Relaxed structures: Cd6HfO8

In Cd6HfO8, every Cd atom was replaced by Sr, Ba or Pb. Each began in the structure of Cd6HfO8, and the atoms and the lattice relaxed within its symmetry.

Cd6HfO8 (Fm-3m), relaxed in HSE06 (our DFT code):
{"group": "Fm-3m", "cell": {"a": 9.392}, "sites": [["Cd", "24d", 0, 0.25, 0.25], ["Hf", "4a", 0, 0, 0], ["O", "8c", 0.25, 0.25, 0.25], ["O", "24e", 0, 0, 0.2232]]}

Cd6HfO8 (Fm-3m), relaxed in LDA (VASP):
{"group": "Fm-3m", "cell": {"a": 9.278}, "sites": [["Cd", "24d", 0, 0.25, 0.25], ["Hf", "4a", 0, 0, 0], ["O", "8c", 0.25, 0.25, 0.25], ["O", "24e", 0, 0, 0.224]]}

Cd6HfO8 (Fm-3m), relaxed in OFR2 (VASP):
{"group": "Fm-3m", "cell": {"a": 9.38}, "sites": [["Cd", "24d", 0, 0.25, 0.25], ["Hf", "4a", 0, 0, 0], ["O", "8c", 0.25, 0.25, 0.25], ["O", "24e", 0, 0, 0.2231]]}

Cd6HfO8 (Fm-3m), relaxed in r2SCAN+rVV10 (our DFT code):
{"group": "Fm-3m", "cell": {"a": 9.35}, "sites": [["Cd", "24d", 0, 0.25, 0.25], ["Hf", "4a", 0, 0, 0], ["O", "8c", 0.25, 0.25, 0.25], ["O", "24e", 0, 0, 0.2242]]}

Sr6HfO8 (Fm-3m), relaxed in HSE06 (our DFT code):
{"group": "Fm-3m", "cell": {"a": 10.123}, "sites": [["Hf", "4a", 0, 0, 0], ["O", "8c", 0.25, 0.25, 0.25], ["O", "24e", 0, 0, 0.2099], ["Sr", "24d", 0, 0.25, 0.25]]}

Sr6HfO8 (Fm-3m), relaxed in OFR2 (VASP):
{"group": "Fm-3m", "cell": {"a": 10.083}, "sites": [["Hf", "4a", 0, 0, 0], ["O", "8c", 0.25, 0.25, 0.25], ["O", "24e", 0, 0, 0.2098], ["Sr", "24d", 0, 0.25, 0.25]]}

Sr6HfO8 (Fm-3m), relaxed in r2SCAN+rVV10 (our DFT code):
{"group": "Fm-3m", "cell": {"a": 10.097}, "sites": [["Hf", "4a", 0, 0, 0], ["O", "8c", 0.25, 0.25, 0.25], ["O", "24e", 0, 0, 0.2102], ["Sr", "24d", 0, 0.25, 0.25]]}

Sr6HfO8 (Fm-3m), relaxed in LDA (SIESTA):
{"group": "Fm-3m", "cell": {"a": 9.975}, "sites": [["Hf", "4a", 0, 0, 0], ["O", "8c", 0.25, 0.25, 0.25], ["O", "24e", 0, 0, 0.2105], ["Sr", "24d", 0, 0.25, 0.25]]}

Ba6HfO8 (Fm-3m), relaxed in HSE06 (our DFT code):
{"group": "Fm-3m", "cell": {"a": 10.74}, "sites": [["Ba", "24d", 0, 0.25, 0.25], ["Hf", "4a", 0, 0, 0], ["O", "8c", 0.25, 0.25, 0.25], ["O", "24e", 0, 0, 0.1997]]}

Ba6HfO8 (Fm-3m), relaxed in OFR2 (VASP):
{"group": "Fm-3m", "cell": {"a": 10.66}, "sites": [["Ba", "24d", 0, 0.25, 0.25], ["Hf", "4a", 0, 0, 0], ["O", "8c", 0.25, 0.25, 0.25], ["O", "24e", 0, 0, 0.1998]]}

Ba6HfO8 (Fm-3m), relaxed in r2SCAN+rVV10 (our DFT code):
{"group": "Fm-3m", "cell": {"a": 10.717}, "sites": [["Ba", "24d", 0, 0.25, 0.25], ["Hf", "4a", 0, 0, 0], ["O", "8c", 0.25, 0.25, 0.25], ["O", "24e", 0, 0, 0.1996]]}

Ba6HfO8 (Fm-3m), relaxed in LDA (SIESTA):
{"group": "Fm-3m", "cell": {"a": 10.593}, "sites": [["Ba", "24d", 0, 0.25, 0.25], ["Hf", "4a", 0, 0, 0], ["O", "8c", 0.25, 0.25, 0.25], ["O", "24e", 0, 0, 0.2001]]}

Pb6HfO8 (Fm-3m), unstable to distortion according to a learned potential, relaxed in HSE06 (our DFT code):
{"group": "Fm-3m", "cell": {"a": 10.264}, "sites": [["Hf", "4a", 0, 0, 0], ["O", "8c", 0.25, 0.25, 0.25], ["O", "24e", 0, 0, 0.2068], ["Pb", "24d", 0, 0.25, 0.25]]}

Pb6HfO8 (Fm-3m), unstable to distortion according to a learned potential, relaxed in LDA (VASP):
{"group": "Fm-3m", "cell": {"a": 10.108}, "sites": [["Hf", "4a", 0, 0, 0], ["O", "8c", 0.25, 0.25, 0.25], ["O", "24e", 0, 0, 0.2073], ["Pb", "24d", 0, 0.25, 0.25]]}

Pb6HfO8 (Fm-3m), unstable to distortion according to a learned potential, relaxed in OFR2 (VASP):
{"group": "Fm-3m", "cell": {"a": 10.202}, "sites": [["Hf", "4a", 0, 0, 0], ["O", "8c", 0.25, 0.25, 0.25], ["O", "24e", 0, 0, 0.2069], ["Pb", "24d", 0, 0.25, 0.25]]}

Pb6HfO8 (Fm-3m), unstable to distortion according to a learned potential, relaxed in r2SCAN+rVV10 (our DFT code):
{"group": "Fm-3m", "cell": {"a": 10.221}, "sites": [["Hf", "4a", 0, 0, 0], ["O", "8c", 0.25, 0.25, 0.25], ["O", "24e", 0, 0, 0.2072], ["Pb", "24d", 0, 0.25, 0.25]]}
